Relaxed structures: PbSi6C7

In PbSi6C7, every Pb atom was replaced by Ge or Nb. Each began in the structure of PbSi6C7, and the atoms and the lattice relaxed within its symmetry.

NbSi6C7 (R3m), relaxed in PBEsol (VASP):
{"group": "R3m", "cell": {"a": 3.107, "c": 54.501}, "sites": [["C", "3a", 0, 0, 0.0371], ["C", "3a", 0, 0, 0.2213], ["C", "3a", 0, 0, 0.3243], ["C", "3a", 0, 0, 0.4628], ["C", "3a", 0, 0, 0.6117], ["C", "3a", 0, 0, 0.7498], ["C", "3a", 0, 0, 0.8421], ["Nb", "3a", 0, 0, 0.5724], ["Si", "3a", 0, 0, 0.0022], ["Si", "3a", 0, 0, 0.1868], ["Si", "3a", 0, 0, 0.2893], ["Si", "3a", 0, 0, 0.4279], ["Si", "3a", 0, 0, 0.715], ["Si", "3a", 0, 0, 0.8073]]}
